Relaxed structures: Mn2Fe2Co10NiPd

Biaxial strain was applied to Mn2Fe2Co10NiPd in the (001) plane. Positive strain is tensile. The atoms and the rest of the lattice relaxed, so that the only stress is the imposed one.

Mn2Fe2Co10NiPd (I4/mmm), spin-polarized, relaxed in PBEsol (GPAW):
{"group": "I4/mmm", "cell": {"a": 4.985, "c": 13.907}, "sites": [["Co", "4e", 0, 0, 0.2524], ["Co", "16m", 0.2449, 0.2449, 0.1291], ["Fe", "4c", 0, 0.5, 0], ["Mn", "4d", 0, 0.5, 0.25], ["Ni", "2a", 0, 0, 0], ["Pd", "2b", 0, 0, 0.5]]}

Mn2Fe2Co10NiPd (I4/mmm), -2% biaxial strain in the (001) plane, spin-polarized, relaxed in PBEsol (GPAW):
{"group": "I4/mmm", "cell": {"a": 4.885, "c": 14.212}, "sites": [["Co", "4e", 0, 0, 0.2517], ["Co", "16m", 0.246, 0.246, 0.1292], ["Fe", "4c", 0, 0.5, 0], ["Mn", "4d", 0, 0.5, 0.25], ["Ni", "2a", 0, 0, 0], ["Pd", "2b", 0, 0, 0.5]]}

Mn2Fe2Co10NiPd (I4/mmm), -1% biaxial strain in the (001) plane, spin-polarized, relaxed in PBEsol (GPAW):
{"group": "I4/mmm", "cell": {"a": 4.935, "c": 14.059}, "sites": [["Co", "4e", 0, 0, 0.2521], ["Co", "16m", 0.2454, 0.2454, 0.1292], ["Fe", "4c", 0, 0.5, 0], ["Mn", "4d", 0, 0.5, 0.25], ["Ni", "2a", 0, 0, 0], ["Pd", "2b", 0, 0, 0.5]]}

Mn2Fe2Co10NiPd (I4/mmm), +1% biaxial strain in the (001) plane, spin-polarized, relaxed in PBEsol (GPAW):
{"group": "I4/mmm", "cell": {"a": 5.035, "c": 13.745}, "sites": [["Co", "4e", 0, 0, 0.2529], ["Co", "16m", 0.2444, 0.2444, 0.1291], ["Fe", "4c", 0, 0.5, 0], ["Mn", "4d", 0, 0.5, 0.25], ["Ni", "2a", 0, 0, 0], ["Pd", "2b", 0, 0, 0.5]]}

Mn2Fe2Co10NiPd (I4/mmm), +2% biaxial strain in the (001) plane, spin-polarized, relaxed in PBEsol (GPAW):
{"group": "I4/mmm", "cell": {"a": 5.085, "c": 13.57}, "sites": [["Co", "4e", 0, 0, 0.2535], ["Co", "16m", 0.2437, 0.2437, 0.1292], ["Fe", "4c", 0, 0.5, 0], ["Mn", "4d", 0, 0.5, 0.25], ["Ni", "2a", 0, 0, 0], ["Pd", "2b", 0, 0, 0.5]]}

Mn2Fe2Co10NiPd (I4/mmm), +2% biaxial strain in the (001) plane, other dimensions held, spin-polarized, relaxed in PBEsol (GPAW):
{"group": "I4/mmm", "cell": {"a": 5.085, "c": 13.907}, "sites": [["Co", "4e", 0, 0, 0.2534], ["Co", "16m", 0.2437, 0.2437, 0.1288], ["Fe", "4c", 0, 0.5, 0], ["Mn", "4d", 0, 0.5, 0.25], ["Ni", "2a", 0, 0, 0], ["Pd", "2b", 0, 0, 0.5]]}
